Crystal record: CaThI6 (C2/m)

The starting structure is a calculated one from the Alexandria database (agm005790394).

Structure relaxed by r2SCAN+D3(BJ) in a DFT program. Also run on that structure: the hybrid HSE06+D3(BJ) and the hybrid HISS+SOC. Relaxed separately: rVV10.

Computing times, on virtual CPUs of a shared Intel Xeon server
Method | k-points | One run
r2SCAN+D3(BJ) | 4×4×3 | 2.2 min on 2 CPUs
rVV10 | 4×4×3 | 2.6 min on 1 CPU
r2SCAN | 4×4×3 | 2.6 min on 1 CPU
HSE06+D3(BJ) | 2×2×2 | 3.1 min on 1 CPU
HISS+SOC | 2×2×2 | 3.1 min on 4 CPUs
One run is the wall time to compute the 8-atom cell from scratch, at fixed geometry with those k-points, plus any analysis of its bands, orbitals and charges, which differs between methods. Semilocal runs correct the energies, forces and stresses of HSE06+D3(BJ) and HISS+SOC for a coarse k-mesh, and a single run's time leaves them out.

The formation energy's elemental references include the I2 molecule. HISS is a doubly range-separated hybrid on PBE, with exact exchange only at middle range. The HSE06+D3(BJ) k-mesh is coarse, which can put its gap about 0.05 eV off.

The crystal is monoclinic (C2/m). Its primitive cell in extended XYZ format, in Å:
8
Lattice="3.8098 -6.5024 -0.0129 3.8098 6.5024 -0.0129 -2.3962 0 7.2193" pbc="T T T"
Ca 0 0 0
I 0.134 0 5.366
I 5.09 0 1.828
I 3.888 -2.159 5.391
I 1.336 2.159 1.802
I 1.336 -2.159 1.802
I 3.888 2.159 5.391
Th 2.612 0 3.597

Ca has 6 I at 3.11 to 3.14 Å; Th has 6 I at 3.04 to 3.08 Å.

Property | r2SCAN+D3(BJ) | HSE06+D3(BJ) | rVV10 | HISS+SOC
Band gap (eV) | 3.04 | 3.47 | 2.47 | 3.58
Formation energy (eV/atom) | −1.828 | n/a | −1.729 | n/a
Volume per atom (Å³) | 44.66 | n/a | 43.95 | n/a
Bulk modulus (GPa) | n/a | n/a | 17 | n/a
Harmonic-mean electron mass (m_e) | 1.068 | 0.757 | 0.894 | 0.708
Harmonic-mean hole mass (m_e) | 1.27 | 1.21 | 1.19 | n/a
Shear modulus (GPa) | n/a | n/a | 9 | n/a

In r2SCAN+D3(BJ) the gap is indirect; the valence edge is mainly I p; the conduction edge is mainly Th d.

At 0 K, rVV10 finds no imaginary vibration at the zone centre.